Relaxed structures from a DFT study of F on As's site in BAs (F-43m)

They can include metastable forms and reference structures, such as a clean host or a free molecule. Learned potentials proposed many of the starting structures, and made any amorphous part.

A periodic cell (As26B27F, charge +2), relaxed in r2SCAN with forces of up to 0.13 eV/Å left:
54
Lattice="-7.1767 0 7.1767 0 7.1767 7.1767 -7.1767 7.1767 0" pbc="T T T"
B -2.384 4.776 2.407
B -0.207 2.609 2.588
B -4.543 6.942 2.597
As -3.584 3.578 3.578
As -5.994 5.965 3.587
As -8.373 8.346 3.59
B -2.387 2.411 4.785
B -4.751 4.776 4.785
B -0.006 4.782 4.785
B -7.153 7.185 4.791
B -2.371 7.153 4.793
B -4.783 9.551 4.796
As -6 3.588 5.967
As -8.364 5.974 5.959
As -3.583 5.978 5.982
As -10.754 8.337 5.97
As -5.971 8.368 5.985
As -8.363 10.757 5.98
B -4.556 2.609 6.952
B -7.158 4.801 7.174
B -14.329 7.172 7.193
B -9.538 7.179 7.175
B -4.774 7.175 7.178
B -7.166 9.564 7.175
B -2.395 9.55 7.16
B -4.787 11.939 7.157
B -9.556 11.96 7.165
F -13.491 7.967 8.037
As -8.373 3.592 8.318
As -10.746 5.963 8.315
As -5.972 5.987 8.365
As -8.352 8.367 8.364
As -3.581 8.371 8.366
As -10.749 10.765 8.398
As -5.969 10.756 8.363
As -8.372 13.144 8.371
B -7.168 11.947 9.55
B -4.781 4.801 9.557
B -7.167 7.172 9.566
B -2.39 7.171 9.552
B -9.538 9.554 9.557
B -4.78 9.559 9.56
As -8.36 5.976 10.754
As -10.741 8.396 10.767
As -5.971 8.368 10.755
As -13.111 10.765 10.761
As -8.356 10.761 10.754
As -10.752 13.16 10.755
B -4.788 7.164 11.944
B -7.173 9.552 11.945
B -9.561 11.952 11.947
As -8.364 8.371 13.149
As -10.752 10.758 13.143
As -13.144 13.141 13.14

A periodic cell (As26B27F), relaxed in r2SCAN with forces of up to 0.18 eV/Å left:
54
Lattice="-7.1767 0 7.1767 0 7.1767 7.1767 -7.1767 7.1767 0" pbc="T T T"
B -2.396 0.01 2.386
B -4.786 2.398 2.391
B -7.173 4.793 2.391
B -4.779 7.173 2.401
B -0.147 2.547 2.512
As -3.586 3.59 3.583
As -5.977 5.98 3.586
As -8.361 8.369 3.567
B -4.786 0.009 4.781
B -2.387 2.395 4.781
B -4.787 4.795 4.776
B -7.17 7.182 4.78
As -5.993 3.597 5.97
As -8.378 5.994 5.965
As -3.59 5.985 5.976
As -10.777 8.37 5.985
As -5.981 8.379 5.974
As -8.369 10.766 5.976
B -4.687 2.521 7.048
B -0.124 7.081 7.043
B -11.96 4.791 7.18
B -7.18 4.801 7.169
B -2.392 4.791 7.174
B -9.571 7.179 7.179
B -4.786 7.182 7.174
B -7.178 9.573 7.178
As -8.378 3.598 8.347
As -10.758 5.978 8.37
As -5.983 5.988 8.364
As -8.377 8.377 8.367
As -3.591 8.38 8.363
As -10.785 10.757 8.375
As -5.981 10.771 8.366
As -8.358 13.185 8.377
F -12.771 7.973 8.754
B -9.574 4.794 9.564
B -4.789 4.792 9.563
B -7.179 7.182 9.567
B -9.572 9.572 9.568
As -13.15 10.762 10.748
As -8.378 10.776 10.749
As -8.371 5.981 10.76
As -10.76 8.374 10.762
As -5.984 8.379 10.758
As -10.768 13.165 10.754
B -7.173 4.786 11.96
B -9.576 7.182 11.952
B -11.962 9.567 11.956
B -7.183 9.58 11.95
B -9.573 11.969 11.954
As -8.377 8.391 13.146
As -10.774 10.774 13.143
As -13.149 13.174 13.16
B -9.581 9.577 14.346

A periodic cell (As26B27F, charge -4), relaxed in r2SCAN with forces of up to 0.25 eV/Å left:
54
Lattice="-7.1767 0 7.1767 0 7.1767 7.1767 -7.1767 7.1767 0" pbc="T T T"
B -4.791 4.815 0.026
B -4.786 2.405 2.419
B -7.166 4.82 2.425
B -2.412 4.787 2.38
B -9.55 7.199 2.427
B -0.071 2.484 2.524
B -4.703 7.125 2.534
As -3.588 3.603 3.591
As -5.94 6.033 3.58
As -8.338 8.429 3.58
B -7.175 2.403 4.821
B -9.566 4.803 4.812
B -4.84 4.779 4.788
B -11.973 7.186 4.822
B -7.184 7.189 4.794
B -9.597 9.526 4.792
As -5.968 3.578 6.019
As -8.375 6 6.017
As -3.59 5.979 5.973
As -10.8 8.399 6.021
As -5.983 8.385 5.985
As -8.391 10.772 5.971
B -4.63 2.566 7.091
B -9.549 2.407 7.205
B -7.181 4.766 7.218
B -9.61 7.189 7.221
B -4.783 7.184 7.193
B -7.183 9.582 7.194
B -9.544 12.002 7.226
F -13.442 8.034 7.768
As -8.338 3.561 8.442
As -10.814 6.035 8.443
As -5.977 5.98 8.391
As -8.392 8.389 8.39
As -3.582 8.378 8.384
As -10.768 10.777 8.379
As -5.991 10.783 8.381
As -8.332 13.213 8.383
B -7.171 7.197 9.594
B -9.582 9.589 9.603
B -11.956 11.961 9.603
As -13.186 10.738 10.746
As -8.39 5.978 10.759
As -10.798 8.361 10.753
As -5.988 8.379 10.773
As -8.357 10.784 10.772
As -10.762 13.186 10.773
B -9.58 7.206 11.97
B -11.954 9.59 11.979
B -14.343 11.953 11.958
As -8.385 8.382 13.148
As -13.167 13.14 13.133
As -10.762 10.781 13.187
B -7.154 7.199 14.307

A periodic cell (As26B27F, charge -3, net moment 1 μB), relaxed in r2SCAN with forces of up to 0.26 eV/Å left:
54
Lattice="-7.1767 0 7.1767 0 7.1767 7.1767 -7.1767 7.1767 0" pbc="T T T"
B -4.779 2.394 2.402
B -7.17 4.807 2.405
B -9.549 7.182 2.403
B -0.091 2.506 2.525
B -4.657 7.079 2.539
As -3.582 3.595 3.581
As -5.942 6.027 3.565
As -8.326 8.407 3.563
B -7.172 2.394 4.805
B -9.56 4.792 4.797
B -4.823 4.788 4.772
B -11.958 7.179 4.803
B -7.178 7.177 4.782
B -9.568 9.53 4.775
As -5.968 3.568 6.005
As -8.363 5.99 5.991
As -3.59 5.981 5.955
As -10.79 8.384 6.008
As -5.975 8.377 5.969
As -8.372 10.762 5.956
B -4.677 2.504 7.107
B -9.541 2.401 7.186
B -11.951 4.808 7.184
B -7.176 4.766 7.191
B -9.588 7.177 7.19
B -4.777 7.181 7.175
B -7.173 9.573 7.175
B -9.558 11.972 7.189
F -13.518 7.962 7.878
As -8.333 3.561 8.418
As -10.795 6.02 8.417
As -5.971 5.976 8.373
As -8.376 8.38 8.373
As -3.576 8.373 8.371
As -10.77 10.758 8.366
As -5.979 10.776 8.371
As -8.362 13.166 8.366
B -9.575 4.782 9.527
B -7.174 7.179 9.577
B -9.569 9.579 9.583
B -11.949 11.956 9.583
As -8.382 5.971 10.748
As -10.79 8.356 10.744
As -13.173 10.733 10.74
As -5.979 8.374 10.766
As -8.359 10.773 10.76
As -10.758 13.168 10.759
B -14.329 11.952 11.941
B -9.57 7.203 11.95
B -11.946 9.58 11.966
As -8.373 8.377 13.144
As -13.153 13.143 13.133
As -10.76 10.767 13.168
B -7.177 7.163 14.312

A periodic cell (As26B27F, charge -1, net moment 1 μB), relaxed in r2SCAN with forces of up to 0.26 eV/Å left:
54
Lattice="-7.1767 0 7.1767 0 7.1767 7.1767 -7.1767 7.1767 0" pbc="T T T"
B -4.78 2.396 2.399
B -7.169 4.799 2.403
B -9.554 7.184 2.402
B -0.094 2.52 2.514
B -4.655 7.077 2.52
As -3.583 3.594 3.587
As -5.968 6.007 3.579
As -8.342 8.384 3.574
B -7.172 2.397 4.804
B -9.559 4.794 4.796
B -4.793 4.791 4.788
B -11.957 7.18 4.803
B -7.168 7.186 4.791
B -9.56 9.562 4.787
As -5.972 3.582 6.003
As -8.363 5.992 5.986
As -3.584 5.985 5.977
As -10.774 8.38 6.005
As -5.973 8.38 5.98
As -8.367 10.769 5.977
B -4.673 2.505 7.107
B -7.169 0.001 7.17
B -9.555 2.398 7.185
B -11.956 4.796 7.184
B -7.17 4.787 7.188
B -9.568 7.183 7.188
B -4.778 7.182 7.184
B -7.172 9.575 7.183
B -9.553 11.976 7.191
F -13.498 7.999 7.906
As -8.356 3.587 8.384
As -10.769 5.997 8.384
As -5.973 5.984 8.377
As -8.37 8.38 8.376
As -3.579 8.377 8.374
As -10.761 10.769 8.38
As -5.977 10.774 8.374
As -8.361 13.169 8.375
B -9.566 4.788 9.553
B -7.171 7.182 9.579
B -9.561 9.58 9.583
B -11.948 11.969 9.583
As -8.373 5.98 10.761
As -10.766 8.377 10.76
As -5.975 8.378 10.773
As -13.152 10.763 10.758
As -8.358 10.774 10.77
As -10.755 13.171 10.77
B -9.563 7.191 11.967
B -11.951 9.578 11.968
B -14.338 11.965 11.963
As -13.158 13.149 13.148
As -8.375 8.372 13.153
As -10.757 10.772 13.163

A periodic cell (As26B27F, charge +1, net moment 1 μB), relaxed in r2SCAN with forces of up to 0.21 eV/Å left:
54
Lattice="-7.1767 0 7.1767 0 7.1767 7.1767 -7.1767 7.1767 0" pbc="T T T"
B -4.779 4.783 0.007
B -4.786 2.397 2.391
B -7.168 4.785 2.395
B -2.4 4.797 2.4
B -0.181 2.58 2.562
As -3.59 3.591 3.582
As -5.98 5.984 3.585
As -8.372 8.357 3.586
B -2.391 2.408 4.784
B -9.568 4.788 4.781
B -4.78 4.797 4.775
B -0.008 4.789 4.783
B -7.166 7.178 4.789
B -2.401 7.175 4.773
B -4.782 9.562 4.788
As -6.002 3.601 5.967
As -8.377 5.99 5.97
As -3.592 5.988 5.975
As -10.76 8.355 5.975
As -5.98 8.376 5.978
As -8.366 10.764 5.981
B -4.622 2.566 7.001
B -0.169 7.017 6.998
B -7.175 4.804 7.174
B -2.393 4.79 7.162
B -9.564 7.176 7.185
B -4.785 7.182 7.177
B -7.172 9.57 7.181
B -2.406 9.572 7.175
As -8.379 3.599 8.339
As -10.763 5.982 8.368
As -5.982 5.991 8.366
As -8.372 8.376 8.367
As -3.594 8.379 8.365
As -10.765 10.768 8.388
As -5.98 10.769 8.367
As -8.37 13.163 8.388
F -12.798 8.001 8.737
B -4.79 4.799 9.561
B -11.975 7.192 9.56
B -7.177 7.183 9.568
B -2.401 7.189 9.561
B -9.565 9.564 9.571
As -8.371 5.986 10.759
As -10.765 8.377 10.76
As -5.981 8.378 10.756
As -13.137 10.77 10.762
As -8.375 10.771 10.75
As -10.764 13.162 10.756
B -4.787 7.186 11.95
B -7.177 9.574 11.946
As -8.381 8.4 13.142
As -10.77 10.772 13.146
As -13.135 13.158 13.15

A periodic cell (As63B64F), relaxed in r2SCAN:
128
Lattice="-9.5689 0 9.5689 0 9.5689 9.5689 -9.5689 9.5689 0" pbc="T T T"
B -7.17 7.179 0.009
B -2.391 0.003 2.39
B -7.174 4.784 2.395
B -9.559 7.181 2.398
B -4.773 7.166 2.4
B -7.144 9.535 2.422
B -0.135 2.529 2.497
As -3.583 3.584 3.584
As -5.973 5.973 3.595
As -8.357 8.352 3.611
As -10.752 10.759 3.573
B -4.784 -0.001 4.784
B -9.571 4.788 4.783
B -4.779 4.776 4.79
B 0.001 4.787 4.786
B -11.961 7.179 4.783
B -7.168 7.165 4.797
B -9.56 9.566 4.78
B -4.776 9.563 4.794
B -11.961 11.96 4.787
As -5.985 3.583 5.985
As -8.374 5.981 5.981
As -3.584 5.978 5.984
As -10.765 8.379 5.976
As -5.977 8.369 5.989
As -13.156 10.761 5.98
As -8.371 10.764 5.976
As -10.76 13.152 5.982
B -7.177 0.003 7.175
B -11.963 4.788 7.175
B -7.182 4.791 7.17
B -14.354 7.179 7.176
B -9.571 7.181 7.173
B -4.78 7.174 7.184
B -11.961 9.568 7.177
B -7.176 9.571 7.177
B -14.351 11.959 7.176
B -9.565 11.959 7.178
B -11.958 14.353 7.181
As -8.388 3.59 8.373
As -10.767 5.986 8.37
As -5.988 5.98 8.376
As -13.161 8.378 8.372
As -8.373 8.374 8.37
As -3.584 8.378 8.378
As -15.564 10.757 8.386
As -10.764 10.764 8.372
As -5.979 10.767 8.371
As -13.157 13.151 8.377
As -8.371 13.158 8.373
As -10.758 15.552 8.379
B -7.07 2.53 9.433
B -0.138 9.458 9.43
B -14.355 4.788 9.567
B -9.572 4.794 9.567
B -4.782 4.789 9.568
B -11.964 7.181 9.568
B -7.179 7.181 9.571
B -14.356 9.566 9.578
B -9.568 9.569 9.57
B -4.785 9.572 9.571
B -11.958 11.958 9.573
B -7.175 11.962 9.57
B -2.398 11.965 9.567
B -9.565 14.353 9.574
B -11.963 16.743 9.572
As -10.766 3.592 10.752
As -13.157 5.982 10.764
As -8.374 5.981 10.764
As -15.526 8.352 10.778
As -10.767 8.374 10.765
As -5.98 8.375 10.766
As -13.159 10.765 10.768
As -8.372 10.767 10.765
As -3.586 10.767 10.764
As -15.562 13.151 10.771
As -10.764 13.157 10.768
As -5.979 13.159 10.765
As -13.158 15.55 10.771
As -8.369 15.552 10.769
As -10.754 17.953 10.773
F -17.53 10.34 11.17
B -11.968 4.793 11.955
B -7.179 4.788 11.959
B -9.567 7.181 11.959
B -4.785 7.179 11.962
B -11.961 9.57 11.963
B -7.177 9.571 11.962
B -14.358 11.956 11.964
B -9.568 11.961 11.963
B -4.785 11.961 11.96
B -11.961 14.354 11.963
As -17.936 13.149 13.142
As -10.761 5.979 13.151
As -13.149 8.369 13.162
As -8.372 8.374 13.158
As -15.531 10.755 13.176
As -10.767 10.767 13.158
As -5.979 10.765 13.158
As -13.162 13.159 13.153
As -8.373 13.16 13.158
As -15.55 15.549 13.156
As -10.765 15.554 13.153
As -13.154 17.943 13.155
B -16.743 11.957 14.349
B -11.953 7.174 14.357
B -7.176 7.177 14.353
B -9.567 9.573 14.352
B -11.966 11.964 14.351
B -7.178 11.96 14.352
B -14.355 14.355 14.352
As -13.158 10.766 15.549
As -15.554 13.16 15.545
As -10.769 13.16 15.546
As -17.938 15.55 15.549
As -13.159 15.552 15.547
As -15.55 17.942 15.55
As -10.759 8.379 15.554
As -8.373 10.767 15.551
B -11.967 9.575 16.74
B -14.356 11.964 16.742
B -9.571 11.966 16.738
B -16.744 14.354 16.746
B -19.134 16.746 16.746
As -10.764 10.781 17.941
As -13.159 13.16 17.938
As -15.552 15.553 17.941
As -17.93 17.956 17.953

A periodic cell (As63B64F, charge -1, net moment 1 μB), relaxed in r2SCAN with forces of up to 0.17 eV/Å left:
128
Lattice="-9.5689 0 9.5689 0 9.5689 9.5689 -9.5689 9.5689 0" pbc="T T T"
B -7.18 7.18 -0.001
B -2.387 0.003 2.391
B -9.567 7.181 2.391
B -0.11 2.53 2.515
B -7.035 9.452 2.522
As -3.584 3.586 3.583
As -5.984 5.984 3.583
As -8.365 8.387 3.577
As -10.75 10.775 3.576
B -9.57 4.787 4.788
B -4.79 4.78 4.78
B -11.958 7.181 4.786
B -7.189 7.174 4.784
B -14.35 9.569 4.787
B -9.563 9.577 4.774
B -11.964 11.951 4.784
As -5.986 3.584 5.985
As -8.368 5.978 5.982
As -3.593 5.977 5.975
As -10.757 8.381 5.975
As -5.984 8.376 5.973
As -13.159 10.769 5.982
As -8.371 10.767 5.975
As -10.761 13.153 5.974
B -9.57 2.389 7.184
B -11.959 4.788 7.179
B -7.19 4.781 7.18
B -2.397 4.775 7.172
B -14.351 7.179 7.179
B -9.57 7.176 7.172
B -4.794 7.173 7.173
B -0.004 7.165 7.166
B -16.75 9.569 7.184
B -11.963 9.569 7.172
B -7.177 9.571 7.176
B -2.4 9.566 7.168
B -14.357 11.949 7.179
B -9.567 11.961 7.176
As -8.371 3.577 8.394
As -10.76 5.981 8.376
As -5.986 5.976 8.377
As -13.16 8.38 8.376
As -8.374 8.371 8.368
As -3.594 8.368 8.367
As -15.561 10.769 8.393
As -10.767 10.764 8.369
As -5.977 10.766 8.371
As -13.163 13.152 8.377
As -8.371 13.159 8.371
As -10.77 15.541 8.367
B -7.05 2.52 9.476
B -0.038 9.528 9.527
B -11.957 2.391 9.569
B -14.35 4.787 9.567
B -9.568 4.783 9.573
B -11.964 7.176 9.565
B -7.178 7.18 9.57
B -2.396 7.172 9.565
B -14.358 9.572 9.574
B -9.569 9.569 9.567
B -4.782 9.57 9.569
B -11.959 11.96 9.57
B -7.176 11.961 9.568
B -14.345 14.362 9.582
B -9.569 14.354 9.568
F -18.347 10.346 10.287
As -10.757 3.586 10.77
As -13.156 5.981 10.766
As -8.371 5.98 10.766
As -15.553 8.379 10.77
As -10.767 8.371 10.762
As -5.976 8.371 10.766
As -13.16 10.768 10.766
As -8.373 10.764 10.764
As -3.586 10.766 10.765
As -15.547 13.161 10.772
As -10.766 13.16 10.766
As -5.979 13.158 10.762
As -13.152 15.553 10.762
As -8.373 15.551 10.764
As -10.782 17.925 10.764
B -11.965 4.789 11.947
B -14.351 7.172 11.946
B -9.567 7.18 11.96
B -11.96 9.572 11.959
B -7.177 9.568 11.96
B -14.352 11.965 11.964
B -9.57 11.961 11.961
B -4.787 11.96 11.961
B -16.743 14.357 11.964
B -11.958 14.359 11.964
B -7.179 14.351 11.96
B -14.346 16.748 11.964
As -10.76 5.976 13.151
As -13.162 8.377 13.151
As -8.37 8.371 13.161
As -15.548 10.767 13.154
As -10.767 10.767 13.16
As -5.98 10.762 13.159
As -17.94 13.159 13.153
As -13.155 13.159 13.158
As -8.376 13.157 13.159
As -15.547 15.552 13.158
As -10.76 15.554 13.159
As -13.152 17.947 13.157
B -11.965 7.173 14.342
B -16.746 11.962 14.347
B -14.346 9.584 14.358
B -9.569 9.569 14.354
B -11.959 11.966 14.359
B -7.179 11.959 14.353
B -19.123 14.361 14.359
B -14.352 14.355 14.355
B -16.741 16.748 14.36
As -10.77 8.366 15.541
As -15.55 13.155 15.547
As -13.155 15.552 15.55
As -13.153 10.763 15.551
As -8.375 10.764 15.553
As -10.76 13.158 15.555
As -17.943 15.551 15.551
As -15.548 17.948 15.556
B -14.349 11.964 16.745
B -16.742 14.357 16.746
As -10.788 10.758 17.921
As -13.153 13.158 17.945
As -15.548 15.553 17.945
As -17.95 17.915 17.918

A periodic cell (As63B64F, charge +1, net moment 1 μB), relaxed in r2SCAN with forces of up to 0.12 eV/Å left:
128
Lattice="-9.5689 0 9.5689 0 9.5689 9.5689 -9.5689 9.5689 0" pbc="T T T"
B -4.787 4.785 0
B -7.17 7.17 0.009
B -4.787 2.394 2.393
B -7.175 4.783 2.393
B -2.406 4.799 2.398
B -9.559 7.172 2.399
B -4.78 7.171 2.398
B -7.172 9.56 2.395
B -0.18 2.573 2.563
As -3.587 3.586 3.588
As -5.979 5.977 3.59
As -8.366 8.361 3.602
As -10.767 10.748 3.592
B -2.402 2.398 4.795
B -9.567 4.785 4.783
B -4.784 4.783 4.785
B -0.006 4.795 4.795
B -11.959 7.176 4.785
B -7.171 7.171 4.791
B -2.391 7.177 4.785
B -9.56 9.564 4.789
B -4.781 9.562 4.789
B -7.173 11.953 4.787
As -5.983 3.585 5.979
As -8.375 5.982 5.981
As -3.585 5.978 5.98
As -10.765 8.373 5.981
As -5.979 8.37 5.985
As -13.158 10.756 5.982
As -8.37 10.763 5.982
As -10.763 13.155 5.982
B -4.775 2.401 7.168
B -11.961 4.785 7.177
B -7.169 4.796 7.167
B -14.353 7.176 7.177
B -9.568 7.179 7.177
B -4.782 7.175 7.176
B -0.008 7.167 7.168
B -11.958 9.568 7.179
B -7.175 9.568 7.178
B -2.403 9.56 7.166
B -9.568 11.959 7.176
B -4.786 11.96 7.176
B -11.961 14.353 7.178
B -7.176 14.35 7.178
As -8.394 3.596 8.367
As -10.768 5.985 8.371
As -5.983 5.986 8.376
As -13.158 8.374 8.371
As -8.374 8.376 8.372
As -3.591 8.374 8.376
As -15.545 10.746 8.37
As -10.763 10.765 8.373
As -5.981 10.765 8.372
As -13.152 13.153 8.377
As -8.372 13.154 8.373
As -10.761 15.545 8.378
B -7.002 2.575 9.386
B -0.184 9.389 9.384
B -9.568 4.798 9.572
B -4.775 4.795 9.56
B -11.962 7.18 9.57
B -7.179 7.183 9.569
B -2.402 7.167 9.562
B -14.348 9.563 9.579
B -9.569 9.57 9.571
B -4.788 9.571 9.569
B -11.958 11.957 9.572
B -7.176 11.961 9.57
B -2.404 11.96 9.573
B -9.565 14.35 9.572
As -10.773 3.597 10.747
As -13.161 5.984 10.762
As -8.375 5.988 10.765
As -15.536 8.36 10.77
As -10.766 8.374 10.765
As -5.981 8.375 10.765
As -13.156 10.764 10.768
As -8.373 10.767 10.764
As -3.594 10.765 10.766
As -15.545 13.162 10.783
As -10.764 13.156 10.766
As -5.981 13.157 10.765
As -13.157 15.548 10.772
As -8.371 15.547 10.768
As -10.769 17.937 10.786
F -17.567 10.371 11.139
B -7.182 4.796 11.956
B -9.571 7.181 11.962
B -4.786 7.178 11.959
B -11.96 9.568 11.963
B -7.178 9.572 11.96
B -2.403 9.574 11.959
B -14.351 11.953 11.966
B -9.568 11.961 11.962
B -11.96 14.351 11.963
As -10.763 5.982 13.156
As -13.154 8.371 13.158
As -8.373 8.374 13.155
As -15.54 10.759 13.167
As -10.766 10.766 13.156
As -5.981 10.766 13.155
As -17.924 13.162 13.16
As -13.158 13.157 13.157
As -8.373 13.158 13.155
As -10.766 15.548 13.157
As -15.547 15.551 13.159
As -13.159 17.938 13.159
B -9.569 9.571 14.349
B -7.178 11.962 14.349
B -7.178 7.179 14.35
B -4.787 9.569 14.351
B -11.962 11.96 14.352
B -14.354 14.351 14.353
As -10.761 8.375 15.547
As -13.159 10.766 15.548
As -8.373 10.765 15.543
As -15.551 13.157 15.549
As -10.768 13.159 15.546
As -13.158 15.548 15.547
As -15.548 17.938 15.548
As -17.934 15.551 15.55
B -7.18 9.574 16.735
B -9.566 11.959 16.734
As -10.77 10.785 17.937
As -13.16 13.159 17.939
As -15.551 15.549 17.939
As -17.92 17.937 17.938

A periodic cell (As26B27F), relaxed in r2SCAN with forces of up to 0.13 eV/Å left:
54
Lattice="-7.1767 0 7.1767 0 7.1767 7.1767 -7.1767 7.1767 0" pbc="T T T"
B -2.393 2.395 0.004
B -4.787 4.787 0.005
B -7.179 7.177 0.024
B -4.785 2.395 2.397
B -7.179 4.79 2.395
B -9.568 7.179 2.397
B -0.145 2.555 2.55
B -4.626 7.032 2.553
As -3.586 3.593 3.584
As -5.993 5.997 3.579
As -8.358 8.366 3.577
B -7.176 2.395 4.798
B -9.565 4.792 4.791
B -4.782 4.792 4.79
B -11.962 7.183 4.797
B -7.168 7.19 4.794
B -2.38 7.182 4.802
B -9.565 9.576 4.79
B -4.787 9.571 4.794
As -5.982 3.582 5.997
As -8.367 5.989 5.979
As -3.588 5.986 5.98
As -10.777 8.375 6.001
As -5.978 8.378 5.985
As -8.37 10.769 5.979
B -4.661 2.522 7.08
B -7.171 4.794 7.185
B -9.562 7.187 7.186
B -4.781 7.182 7.184
B -7.176 9.576 7.184
B -9.56 11.974 7.186
F -13.539 7.994 8.011
As -8.373 3.596 8.366
As -10.762 5.984 8.364
As -5.977 5.987 8.374
As -8.369 8.379 8.375
As -3.585 8.376 8.373
As -10.766 10.767 8.377
As -5.98 10.769 8.374
As -8.378 13.157 8.376
B -9.567 4.791 9.567
B -4.781 4.793 9.574
B -7.175 7.181 9.577
B -9.563 9.577 9.574
As -8.374 5.981 10.763
As -10.765 8.387 10.762
As -5.98 8.377 10.769
As -13.147 10.769 10.765
As -8.367 10.77 10.769
As -10.764 13.165 10.769
B -14.35 11.979 11.98
As -8.37 8.376 13.162
As -10.763 10.771 13.155
As -13.155 13.163 13.161

A periodic cell (As26B27F, charge +2), relaxed in HSE06:
54
Lattice="-7.1767 0 7.1767 0 7.1767 7.1767 -7.1767 7.1767 0" pbc="T T T"
B -2.383 4.78 2.415
B -0.227 2.62 2.61
B -4.544 6.935 2.608
As -3.586 3.575 3.572
As -6.001 5.955 3.592
As -8.385 8.335 3.595
B -2.384 2.416 4.785
B -4.746 4.779 4.784
B -0.007 4.792 4.794
B -7.154 7.184 4.795
B -2.365 7.154 4.798
B -4.783 9.552 4.794
As -6.006 3.596 5.954
As -8.366 5.972 5.96
As -3.578 5.979 5.979
As -10.743 8.329 5.954
As -5.968 8.368 5.983
As -8.356 10.756 5.979
B -4.544 2.617 6.933
B -7.16 4.798 7.181
B -2.37 4.789 7.159
B -14.327 7.182 7.195
B -9.541 7.176 7.181
B -4.773 7.173 7.175
B -2.394 9.55 7.161
B -7.164 9.562 7.177
B -4.787 11.942 7.159
F -13.495 7.981 8.036
As -8.384 3.596 8.323
As -10.744 5.955 8.324
As -5.971 5.988 8.361
As -8.35 8.364 8.362
As -3.581 8.368 8.36
As -10.739 10.774 8.393
As -5.968 10.754 8.36
As -8.366 13.146 8.368
B -2.393 7.166 9.549
B -7.17 11.943 9.549
B -4.786 4.794 9.555
B -7.166 7.17 9.567
B -9.542 9.55 9.556
B -4.778 9.558 9.558
As -5.97 8.365 10.748
As -8.358 5.978 10.755
As -10.737 8.391 10.773
As -13.12 10.773 10.77
As -8.359 10.758 10.752
As -10.755 13.153 10.751
B -4.789 7.161 11.942
B -7.172 9.548 11.942
B -9.561 11.952 11.947
As -8.361 8.372 13.148
As -10.752 10.76 13.141
As -13.146 13.147 13.144

A periodic cell (As26B27F, charge +1, net moment 1 μB), relaxed in HSE06:
54
Lattice="-7.1767 0 7.1767 0 7.1767 7.1767 -7.1767 7.1767 0" pbc="T T T"
B -4.778 4.782 0.009
B -4.784 2.399 2.392
B -7.168 4.781 2.394
B -2.402 4.799 2.402
B -4.789 7.182 2.396
B -0.193 2.591 2.576
As -3.589 3.592 3.582
As -5.984 5.979 3.586
As -8.375 8.352 3.589
B -2.391 2.408 4.785
B -4.778 4.8 4.772
B -0.01 4.789 4.784
B -7.165 7.177 4.792
B -2.404 7.173 4.771
B -4.78 9.562 4.791
As -6.001 3.608 5.958
As -8.377 5.987 5.968
As -3.591 5.987 5.974
As -10.758 8.353 5.972
As -5.98 8.377 5.978
As -8.367 10.765 5.979
B -4.617 2.573 6.992
B -0.177 7.009 6.991
B -7.173 4.803 7.176
B -2.393 4.79 7.162
B -9.562 7.175 7.185
B -4.784 7.182 7.175
B -7.174 9.571 7.18
B -2.405 9.57 7.176
As -8.385 3.605 8.339
As -10.76 5.981 8.366
As -5.983 5.994 8.363
As -8.371 8.377 8.366
As -3.596 8.38 8.364
As -10.764 10.77 8.388
As -5.979 10.766 8.366
As -8.372 13.161 8.39
F -12.789 7.992 8.755
B -4.793 4.799 9.558
B -7.178 7.183 9.568
B -2.402 7.19 9.559
B -9.562 9.566 9.57
As -8.37 5.987 10.758
As -10.761 8.381 10.76
As -5.982 8.379 10.752
As -13.133 10.773 10.767
As -8.375 10.772 10.753
As -10.767 13.164 10.753
B -7.175 9.572 11.948
B -4.79 7.188 11.95
B -9.57 11.967 11.955
As -8.388 8.398 13.135
As -10.767 10.774 13.145
As -13.133 13.154 13.148

A periodic cell (As26B27F), relaxed in HSE06:
54
Lattice="-7.1767 0 7.1767 0 7.1767 7.1767 -7.1767 7.1767 0" pbc="T T T"
B -2.395 0.012 2.383
B -4.785 2.401 2.39
B -7.172 4.794 2.393
B -4.768 7.159 2.415
B -0.151 2.548 2.513
As -3.585 3.59 3.583
As -5.975 5.973 3.594
As -8.363 8.367 3.568
B -4.791 0.011 4.779
B -4.783 4.792 4.779
B -7.17 7.18 4.781
B -9.564 9.572 4.784
As -5.994 3.599 5.966
As -8.382 5.996 5.966
As -3.588 5.986 5.974
As -10.78 8.37 5.983
As -5.982 8.378 5.972
As -8.367 10.767 5.977
B -4.688 2.524 7.044
B -0.13 7.079 7.041
B -11.96 4.793 7.18
B -7.18 4.801 7.168
B -2.393 4.789 7.174
B -9.575 7.181 7.181
B -4.785 7.183 7.173
B -7.175 9.574 7.178
As -8.379 3.601 8.345
As -10.753 5.972 8.371
As -5.985 5.991 8.36
As -8.376 8.379 8.364
As -3.592 8.382 8.361
As -10.788 10.755 8.375
As -5.981 10.774 8.366
As -8.358 13.183 8.376
F -12.76 7.958 8.774
B -9.57 4.792 9.568
B -4.792 4.795 9.56
B -7.18 7.184 9.566
B -9.575 9.57 9.568
As -13.149 10.762 10.744
As -8.381 10.776 10.745
As -10.77 13.168 10.75
As -8.369 5.983 10.759
As -10.759 8.374 10.766
As -5.984 8.383 10.755
B -7.184 9.581 11.949
B -7.173 4.786 11.959
B -9.575 7.181 11.952
B -11.962 9.568 11.957
B -9.574 11.972 11.952
As -8.379 8.391 13.141
As -10.773 10.777 13.142
As -13.151 13.175 13.159
B -9.579 9.577 14.345
